Crystal record: Co4SnP8 (I41/a)

The starting structure is that of Cu4SiP8 (I41/a), with Cu replaced by Co, and Si replaced by Sn.

VASP relaxed the atoms and the lattice in PBE, with PBE PAW potentials (P, Co, Sn_d), a 520 eV cutoff, Gaussian smearing of 0.1 eV and 6×6×6 k-points along the computed cell's own vectors. The spins are collinear and spin–orbit coupling is left out, so no moment has an orbital part. An atom's moment is the part within a sphere round it, so the atoms' moments needn't add up to the cell's.

Computing times, on virtual CPUs of a shared Intel Xeon server
Method | k-points | Work | Runs | Total CPU time
PBE (VASP) | 6×6×6 | 1 cell of 26 atoms, relaxed | 7 | 17 h
A total includes any relaxation, mostly from another method's geometry, and further runs for band edges, spin states, other properties or references, whose cells and meshes can differ.

A machine-learned potential finds that the relaxed structure, once disturbed, distorts and gains about 10 meV per atom or more. The PBE formation energy is against the pure elements, each relaxed by the same method, and has no fitted corrections. In a test on known compounds, such values lay typically 0.05 eV per atom from measured enthalpies, and over 0.18 in one case of ten. It doesn't show whether the crystal is stable against other compounds.

The crystal is tetragonal (I41/a). Its 26-atom cell in extended XYZ format, in Å:
26
Lattice="-6.2363 6.2363 2.5681 6.2363 -6.2363 2.5681 6.2363 6.2363 -2.5681" pbc="T T T"
P 5.178 1.678 0.397
P 4.558 5.178 -0.887
P 4.558 -1.058 2.171
P -1.058 1.678 3.455
P 7.295 4.558 0.887
P 1.678 7.295 -0.397
P 1.678 1.058 1.681
P 1.058 4.558 2.965
P -3.291 4.447 2.167
P -1.789 3.291 0.883
P 1.789 9.182 0.883
P 9.527 1.789 -0.402
P -2.945 8.025 1.686
P 1.789 2.945 0.402
P 4.447 3.291 2.97
P 2.945 4.447 1.686
Co 6.227 -2.805 1.922
Co 3.432 6.246 0.638
Co 2.805 -0.009 3.206
Co 6.246 2.805 1.922
Co 0.009 2.805 1.93
Co 9.041 -0.009 0.646
Co 3.432 0.009 0.646
Co 6.227 3.432 -0.638
Sn 0 0 0
Sn 0 6.236 1.284

Spin moments in μB, in the same order of atoms:
PBE: 0.00 0.00 0.00 0.00 0.00 0.00 0.00 0.00 0.00 0.00 0.00 0.00 0.00 0.00 0.00 0.00 0.00 0.00 0.00 0.00 0.00 0.00 0.00 0.00 0.00 0.00

Property | Method and value
Net spin moment of the 26-atom cell | PBE gives 0.00 μB
Formation energy | PBE gives −0.102 eV/atom
Volume | PBE gives 15.37 Å³ per atom

In PBE the state given has no atom with a moment of 0.1 μB or more, and no gap or one of under 0.1 eV. Its spins started with sizes of 2.5 μB on Co. The crystal was first relaxed from a start with parallel spins, and two other patterns of signs were then tried at that geometry. Both ended with much the same moments as the first. An order that wasn't tried may lie lower. The relaxation kept the symmetry of the atoms and their starting spins. Any distortions of under 0.02 Å were then averaged out.